Relaxed structures: HfNI

Sheets with different numbers of (0001) layers were taken from layered HfNI, stacked as in the bulk. Indices refer to the conventional cell of the ordered crystal (R-3m). Each sheet stands free in vacuum, and its atoms and in-plane lattice relaxed.

A sheet of HfNI (R-3m), 3 layers, relaxed in PBE+D3(BJ) (VASP):
18
Lattice="3.6745 0 0 -1.8372 3.1822 0 0 0 40.6912" pbc="T T F"
I 0 2.121 6.487
Hf 1.837 1.061 8.686
N 0 0 9.082
N 1.837 1.061 10.823
Hf 0 0 11.219
I 0 2.121 13.413
I 0 0 16.886
Hf 0 2.121 19.08
N 1.837 1.061 19.475
N 0 2.121 21.216
Hf 1.837 1.061 21.611
I 0 0 23.805
I 1.837 1.061 27.278
Hf 0 0 29.473
N 0 2.121 29.868
N 0 0 31.61
Hf 0 2.121 32.005
I 1.837 1.061 34.204
